Relaxed structures: PbZrO3

The crystal structure of PbZrO3 was changed from Pbam to Pm-3m, Pnma or Amm2. The composition was held, and the atoms and the lattice relaxed within each structure's symmetry.

PbZrO3 (Pnma), unstable to distortion according to a learned potential, relaxed in r2SCAN (VASP):
{"group": "Pnma", "cell": {"a": 5.855, "b": 8.266, "c": 5.845}, "sites": [["O", "4c", 0.0094, 0.75, 0.0697], ["O", "8d", 0.2165, 0.537, 0.7161], ["Pb", "4c", 0.0154, 0.25, 0.4937], ["Zr", "4a", 0, 0, 0]]}
